Relaxed structures: GaVS2Se2

Biaxial strain was applied to GaVS2Se2 in the (001) plane. Positive strain is tensile. Indices refer to the conventional cell of the ordered crystal (P-4m2). The atoms and the rest of the lattice relaxed, so that the only stress is the imposed one.

GaVS2Se2 (P-4m2), -1.5% biaxial strain in the (001) plane, spin-polarized, relaxed in PBE+D3(BJ) (GPAW):
{"group": "P-4m2", "cell": {"a": 3.474, "c": 11.505}, "sites": [["Ga", "1b", 0.5, 0.5, 0], ["S", "2g", 0, 0.5, 0.3818], ["Se", "2g", 0, 0.5, 0.8566], ["V", "1d", 0, 0, 0.5]]}

GaVS2Se2 (P-4m2), -3% biaxial strain in the (001) plane, spin-polarized, relaxed in PBE+D3(BJ) (GPAW):
{"group": "P-4m2", "cell": {"a": 3.421, "c": 11.614}, "sites": [["Ga", "1b", 0.5, 0.5, 0], ["S", "2g", 0, 0.5, 0.3804], ["Se", "2g", 0, 0.5, 0.8563], ["V", "1d", 0, 0, 0.5]]}

GaVS2Se2 (P-4m2), -4.5% biaxial strain in the (001) plane, spin-polarized, relaxed in PBE+D3(BJ) (GPAW):
{"group": "P-4m2", "cell": {"a": 3.369, "c": 11.713}, "sites": [["Ga", "1b", 0.5, 0.5, 0], ["S", "2g", 0, 0.5, 0.379], ["Se", "2g", 0, 0.5, 0.856], ["V", "1d", 0, 0, 0.5]]}

GaVS2Se2 (P-4m2), -4.5% biaxial strain in the (001) plane, other dimensions held, spin-polarized, relaxed in PBE+D3(BJ) (GPAW):
{"group": "P-4m2", "cell": {"a": 3.369, "c": 11.388}, "sites": [["Ga", "1b", 0.5, 0.5, 0], ["S", "2g", 0, 0.5, 0.376], ["Se", "2g", 0, 0.5, 0.8524], ["V", "1d", 0, 0, 0.5]]}
